Relaxed structures: In2PN

In In2PN, one P atom in 8 was replaced by Si, Ge or As. All runs used one cell of 32 atoms, in which the atoms and the lattice relaxed.

Si substituting for P in In2PN (P-4m2), 1 in 8, spin-polarized, relaxed in PBE:
{"group": "I-42m", "cell": {"a": 10.948, "c": 11.185}, "sites": [["In", "8i", 0.124, 0.124, 0.6504], ["In", "8i", 0.1263, 0.1263, 0.1449], ["In", "16j", 0.1234, 0.3747, 0.3554], ["N", "16j", 0.0002, 0.2518, 0.2474], ["P", "2a", 0, 0, 0], ["P", "4c", 0, 0.5, 0], ["P", "8i", 0.2481, 0.2481, 0.4994], ["Si", "2b", 0, 0, 0.5]]}

Ge substituting for P in In2PN (P-4m2), 1 in 8, spin-polarized, relaxed in PBE:
{"group": "I-42m", "cell": {"a": 10.956, "c": 11.209}, "sites": [["Ge", "2b", 0, 0, 0.5], ["In", "8i", 0.1251, 0.1251, 0.6534], ["In", "8i", 0.1266, 0.1266, 0.144], ["In", "16j", 0.1227, 0.3744, 0.3557], ["N", "16j", 0.0003, 0.2523, 0.2464], ["P", "2a", 0, 0, 0], ["P", "4c", 0, 0.5, 0], ["P", "8i", 0.2473, 0.2473, 0.4992]]}

As substituting for P in In2PN (P-4m2), 1 in 8, relaxed in PBE:
{"group": "I-42m", "cell": {"a": 11.039, "c": 11.019}, "sites": [["As", "2b", 0, 0, 0.5], ["In", "8i", 0.1249, 0.1249, 0.145], ["In", "8i", 0.1276, 0.1276, 0.6492], ["In", "16j", 0.124, 0.3747, 0.3553], ["N", "16j", 0.0002, 0.251, 0.7514], ["P", "2a", 0, 0, 0], ["P", "4c", 0, 0.5, 0], ["P", "8i", 0.2497, 0.2497, 0.9998]]}
